Relaxed structures: MgLa2

In MgLa2, a fraction x of the La atoms was replaced by Cd. Every composition used one cell of 6 atoms with 4 of these sites, and the atoms and the lattice relaxed.

MgLa2 (Fmmm), relaxed in r2SCAN (VASP):
{"group": "Fmmm", "cell": {"a": 5.681, "b": 5.694, "c": 12.354}, "sites": [["La", "8i", 0, 0, 0.1547], ["Mg", "4b", 0, 0, 0.5]]}

MgLa2 (Fmmm), relaxed in PBEsol (VASP):
{"group": "Fmmm", "cell": {"a": 5.54, "b": 5.542, "c": 12.253}, "sites": [["La", "8i", 0, 0, 0.1565], ["Mg", "4b", 0, 0, 0.5]]}

MgLa2 (Fmmm), relaxed in TM (VASP):
{"group": "Fmmm", "cell": {"a": 5.61, "b": 5.612, "c": 12.319}, "sites": [["La", "8i", 0, 0, 0.1538], ["Mg", "4b", 0, 0, 0.5]]}

Mg2La3Cd (Amm2), relaxed in PBEsol (VASP):
{"group": "Amm2", "cell": {"a": 4.943, "b": 4.934, "c": 13.775}, "sites": [["Cd", "2b", 0.5, 0, 0.349], ["La", "2a", 0, 0, 0.1778], ["La", "2a", 0, 0, 0.8386], ["La", "2b", 0.5, 0, 0.6519], ["Mg", "2a", 0, 0, 0.4914], ["Mg", "2b", 0.5, 0, 0.9913]]}

MgLaCd (Cmcm), relaxed in PBEsol (VASP):
{"group": "Cmcm", "cell": {"a": 4.459, "b": 14.267, "c": 4.775}, "sites": [["Cd", "4c", 0, 0.1154, 0.75], ["La", "4c", 0, 0.4342, 0.75], ["Mg", "4c", 0, 0.2511, 0.25]]}

MgLaCd (Cmcm), relaxed in TM (VASP):
{"group": "Cmcm", "cell": {"a": 4.485, "b": 14.175, "c": 4.838}, "sites": [["Cd", "4c", 0, 0.3847, 0.75], ["La", "4c", 0, 0.0683, 0.75], ["Mg", "4c", 0, 0.2481, 0.25]]}

Mg2LaCd3 (Amm2), relaxed in PBEsol (VASP):
{"group": "Amm2", "cell": {"a": 4.901, "b": 4.876, "c": 11.965}, "sites": [["Cd", "2a", 0, 0, 0.1628], ["Cd", "2a", 0, 0, 0.8394], ["Cd", "2b", 0.5, 0, 0.3516], ["La", "2b", 0.5, 0, 0.6738], ["Mg", "2a", 0, 0, 0.4872], ["Mg", "2b", 0.5, 0, 0.9853]]}

Mg2LaCd3 (Amm2), relaxed in TM (VASP):
{"group": "Amm2", "cell": {"a": 4.894, "b": 4.879, "c": 11.97}, "sites": [["Cd", "2a", 0, 0, 0.1595], ["Cd", "2a", 0, 0, 0.8344], ["Cd", "2b", 0.5, 0, 0.6496], ["La", "2b", 0.5, 0, 0.3284], ["Mg", "2a", 0, 0, 0.5132], ["Mg", "2b", 0.5, 0, 0.015]]}

MgCd2 (Fmmm), relaxed in r2SCAN (VASP):
{"group": "Fmmm", "cell": {"a": 4.387, "b": 4.413, "c": 13.093}, "sites": [["Cd", "8i", 0, 0, 0.1647], ["Mg", "4b", 0, 0, 0.5]]}

MgCd2 (Fmmm), relaxed in PBEsol (VASP):
{"group": "Fmmm", "cell": {"a": 4.365, "b": 4.381, "c": 12.968}, "sites": [["Cd", "8i", 0, 0, 0.1651], ["Mg", "4b", 0, 0, 0.5]]}

MgCd2 (Fmmm), relaxed in TM (VASP):
{"group": "Fmmm", "cell": {"a": 4.343, "b": 4.365, "c": 12.991}, "sites": [["Cd", "8i", 0, 0, 0.1659], ["Mg", "4b", 0, 0, 0.5]]}
